Orthorhombic Ca4Ni2O7 from first principles

The starting structure is that of Ca4Mn2O7 (Cmce), with Mn replaced by Ni.

VASP relaxed the atoms and the lattice in PBE+U, with PBE PAW potentials (O, Ca_pv, Ni_pv), a 520 eV cutoff, Gaussian smearing of 0.05 eV, U = 6.2 eV on Ni d and 5×5×2 k-points along the computed cell's own vectors. r2SCAN was run once at that geometry, with no U, from the same starting spins. The spins are collinear and spin–orbit coupling is left out, so no moment has an orbital part. An atom's moment is the part within a sphere round it, so the atoms' moments needn't add up to the cell's. In a test, such moments on V to Ni lay typically 0.2 to 0.4 μB from measured ordered moments. In a test, a search of spin orders like the one below ended with antiparallel spins for three in four known antiferromagnets, and with parallel ones for seven in eight ferromagnets.

Computing times, on virtual CPUs of a shared Intel Xeon server
Method | k-points | Work | Runs | Total CPU time
PBE+U (VASP) | 5×5×2 | 1 cell of 26 atoms, relaxed | 8 | 8.7 h
r2SCAN (VASP) | 5×5×2 | 1 cell of 26 atoms, fixed geometry | 1 | 1.9 h
A total includes any relaxation, mostly from another method's geometry, and further runs for band edges, spin states, other properties or references, whose cells and meshes can differ.

The PBE+U formation energy is against the pure elements, each relaxed by the same method but with no U on Ni. It includes the fitted corrections of Wang et al. (2021) that the Materials Project uses: −0.687 eV for each O and −2.541 eV for each Ni. In a test on known compounds, such values lay typically 0.05 eV per atom from measured enthalpies, and over 0.18 in one case of ten. It doesn't show whether the crystal is stable against other compounds.

The crystal is orthorhombic, Cmce (No. 64), with a = 12.122 Å, b = 5.305 Å, c = 10.024 Å. These and the sites are of the conventional cell, and the computed one has 26 atoms.

Element | Site | Position | Spin moment in PBE+U (μB) | Spin moment in r2SCAN (μB)
O | 4b | 0, 0, 1/2 | −0.04 | 0.02
O | 8f | 0, 0.0750, 0.2053 | −0.04 | 0.10
O | 16g | 0.3396, 0.2718, 0.1195 | −0.08 | −0.02
Ca | 16g | 0.1493, 0.2926, 0.1258 | 0.00 | 0.00
Ni | 8f | 0, 0.2640, 0.3730 | 1.22 | 0.87

Net spin moment of the 26-atom cell: PBE+U gives 4.00 μB, r2SCAN gives 4.01 μB
Formation energy: PBE+U gives −2.405 eV/atom
Volume: PBE+U gives 12.40 Å³ per atom

In PBE+U the state given has parallel spins, and a gap at the computed k-points. Its spins started with sizes of 3 μB on Ni. The crystal was first relaxed from a start with parallel spins, and two other patterns of signs were then tried at that geometry. The first state is the one given. The nearest other had antiparallel spins that cancel, and lay 14 meV per atom of Ni above it. An order that wasn't tried may lie lower. The relaxation kept the symmetry of the atoms and their starting spins. Any distortions of under 0.02 Å were then averaged out.